Relaxed structures: Au7AgCuSn3

A uniaxial stress strained Au7AgCuSn3 along [010]. Positive strain is tensile. Indices refer to the conventional cell of the ordered crystal (Imm2). On the tetragonal axes of the simpler crystal in which Au and Cu aren't told apart, [010] is of the type <100>. The atoms and the rest of the lattice relaxed, so that the only stress is the imposed one.

Au7AgCuSn3 (Imm2), -2.4% uniaxial strain along [010], relaxed in r2SCAN:
{"group": "Imm2", "cell": {"a": 4.134, "b": 4.234, "c": 25.253}, "sites": [["Ag", "2a", 0, 0, 0.8292], ["Au", "2a", 0, 0, 0.172], ["Au", "2a", 0, 0, 0.5003], ["Au", "2b", 0, 0.5, 0.0855], ["Au", "2b", 0, 0.5, 0.4123], ["Au", "2b", 0, 0.5, 0.5855], ["Au", "2b", 0, 0.5, 0.7513], ["Au", "2b", 0, 0.5, 0.9155], ["Cu", "2b", 0, 0.5, 0.249], ["Sn", "2a", 0, 0, 0.3297], ["Sn", "2a", 0, 0, 0.6699], ["Sn", "2a", 0, 0, 0.9998]]}

Au7AgCuSn3 (Imm2), -2.4% uniaxial strain along [010], relaxed in PBEsol:
{"group": "Imm2", "cell": {"a": 4.081, "b": 4.194, "c": 25.104}, "sites": [["Ag", "2a", 0, 0, 0.8293], ["Au", "2a", 0, 0, 0.1712], ["Au", "2a", 0, 0, 0.5002], ["Au", "2b", 0, 0.5, 0.0853], ["Au", "2b", 0, 0.5, 0.4129], ["Au", "2b", 0, 0.5, 0.5854], ["Au", "2b", 0, 0.5, 0.751], ["Au", "2b", 0, 0.5, 0.9153], ["Cu", "2b", 0, 0.5, 0.2495], ["Sn", "2a", 0, 0, 0.3298], ["Sn", "2a", 0, 0, 0.6702], ["Sn", "2a", 0, 0, 0.9998]]}

Au7AgCuSn3 (Imm2), -1.2% uniaxial strain along [010], relaxed in r2SCAN:
{"group": "Imm2", "cell": {"a": 4.185, "b": 4.215, "c": 25.093}, "sites": [["Ag", "2b", 0, 0.5, 0.8296], ["Au", "2a", 0, 0, 0.0857], ["Au", "2a", 0, 0, 0.4127], ["Au", "2a", 0, 0, 0.5852], ["Au", "2a", 0, 0, 0.7514], ["Au", "2a", 0, 0, 0.9153], ["Au", "2b", 0, 0.5, 0.1721], ["Au", "2b", 0, 0.5, 0.5001], ["Cu", "2a", 0, 0, 0.2489], ["Sn", "2b", 0, 0.5, 0.3295], ["Sn", "2b", 0, 0.5, 0.6697], ["Sn", "2b", 0, 0.5, 0.9999]]}

Au7AgCuSn3 (Imm2), -1.2% uniaxial strain along [010], relaxed in PBEsol:
{"group": "Imm2", "cell": {"a": 4.131, "b": 4.173, "c": 24.945}, "sites": [["Ag", "2b", 0, 0.5, 0.8297], ["Au", "2a", 0, 0, 0.0854], ["Au", "2a", 0, 0, 0.4133], ["Au", "2a", 0, 0, 0.5852], ["Au", "2a", 0, 0, 0.7511], ["Au", "2a", 0, 0, 0.9151], ["Au", "2b", 0, 0.5, 0.1713], ["Au", "2b", 0, 0.5, 0.5], ["Cu", "2a", 0, 0, 0.2493], ["Sn", "2b", 0, 0.5, 0.3297], ["Sn", "2b", 0, 0.5, 0.6701], ["Sn", "2b", 0, 0.5, 0.9999]]}

Au7AgCuSn3 (Imm2), +1.2% uniaxial strain along [010], relaxed in r2SCAN:
{"group": "Imm2", "cell": {"a": 4.194, "b": 4.287, "c": 24.714}, "sites": [["Ag", "2b", 0, 0.5, 0.1697], ["Au", "2a", 0, 0, 0.0871], ["Au", "2a", 0, 0, 0.414], ["Au", "2a", 0, 0, 0.5847], ["Au", "2a", 0, 0, 0.7485], ["Au", "2a", 0, 0, 0.9153], ["Au", "2b", 0, 0.5, 0.5001], ["Au", "2b", 0, 0.5, 0.8276], ["Cu", "2a", 0, 0, 0.2514], ["Sn", "2b", 0, 0.5, 0.0001], ["Sn", "2b", 0, 0.5, 0.3306], ["Sn", "2b", 0, 0.5, 0.6709]]}

Au7AgCuSn3 (Imm2), +1.2% uniaxial strain along [010], relaxed in PBEsol:
{"group": "Imm2", "cell": {"a": 4.15, "b": 4.232, "c": 24.595}, "sites": [["Ag", "2a", 0, 0, 0.1698], ["Au", "2a", 0, 0, 0.5001], ["Au", "2a", 0, 0, 0.8283], ["Au", "2b", 0, 0.5, 0.0865], ["Au", "2b", 0, 0.5, 0.4143], ["Au", "2b", 0, 0.5, 0.585], ["Au", "2b", 0, 0.5, 0.7488], ["Au", "2b", 0, 0.5, 0.9152], ["Cu", "2b", 0, 0.5, 0.251], ["Sn", "2a", 0, 0, 0.0001], ["Sn", "2a", 0, 0, 0.3303], ["Sn", "2a", 0, 0, 0.6707]]}

Au7AgCuSn3 (Imm2), +2.4% uniaxial strain along [010], relaxed in r2SCAN:
{"group": "Imm2", "cell": {"a": 4.175, "b": 4.337, "c": 24.591}, "sites": [["Ag", "2a", 0, 0, 0.1694], ["Au", "2a", 0, 0, 0.5002], ["Au", "2a", 0, 0, 0.8273], ["Au", "2b", 0, 0.5, 0.0871], ["Au", "2b", 0, 0.5, 0.4137], ["Au", "2b", 0, 0.5, 0.5846], ["Au", "2b", 0, 0.5, 0.7485], ["Au", "2b", 0, 0.5, 0.9157], ["Cu", "2b", 0, 0.5, 0.2516], ["Sn", "2a", 0, 0, 0], ["Sn", "2a", 0, 0, 0.3309], ["Sn", "2a", 0, 0, 0.6712]]}

Au7AgCuSn3 (Imm2), +2.4% uniaxial strain along [010], relaxed in PBEsol:
{"group": "Imm2", "cell": {"a": 4.141, "b": 4.282, "c": 24.42}, "sites": [["Ag", "2a", 0, 0, 0.1695], ["Au", "2a", 0, 0, 0.5001], ["Au", "2a", 0, 0, 0.8281], ["Au", "2b", 0, 0.5, 0.0865], ["Au", "2b", 0, 0.5, 0.4141], ["Au", "2b", 0, 0.5, 0.5849], ["Au", "2b", 0, 0.5, 0.7488], ["Au", "2b", 0, 0.5, 0.9154], ["Cu", "2b", 0, 0.5, 0.2511], ["Sn", "2a", 0, 0, 0.0001], ["Sn", "2a", 0, 0, 0.3305], ["Sn", "2a", 0, 0, 0.6709]]}

Au7AgCuSn3 (Imm2), +2.4% uniaxial strain along [010], other dimensions held, relaxed in r2SCAN:
{"group": "Imm2", "cell": {"a": 4.203, "b": 4.337, "c": 24.901}, "sites": [["Ag", "2a", 0, 0, 0.1694], ["Au", "2a", 0, 0, 0.5001], ["Au", "2a", 0, 0, 0.827], ["Au", "2b", 0, 0.5, 0.0873], ["Au", "2b", 0, 0.5, 0.4135], ["Au", "2b", 0, 0.5, 0.5843], ["Au", "2b", 0, 0.5, 0.7484], ["Au", "2b", 0, 0.5, 0.9157], ["Cu", "2b", 0, 0.5, 0.252], ["Sn", "2a", 0, 0, 0], ["Sn", "2a", 0, 0, 0.3311], ["Sn", "2a", 0, 0, 0.6712]]}

Au7AgCuSn3 (Imm2), +2.4% uniaxial strain along [010], other dimensions held, relaxed in PBEsol:
{"group": "Imm2", "cell": {"a": 4.159, "b": 4.282, "c": 24.781}, "sites": [["Ag", "2a", 0, 0, 0.1695], ["Au", "2a", 0, 0, 0.5001], ["Au", "2a", 0, 0, 0.828], ["Au", "2b", 0, 0.5, 0.0865], ["Au", "2b", 0, 0.5, 0.4141], ["Au", "2b", 0, 0.5, 0.5848], ["Au", "2b", 0, 0.5, 0.7488], ["Au", "2b", 0, 0.5, 0.9154], ["Cu", "2b", 0, 0.5, 0.2514], ["Sn", "2a", 0, 0, 0.0001], ["Sn", "2a", 0, 0, 0.3307], ["Sn", "2a", 0, 0, 0.6708]]}
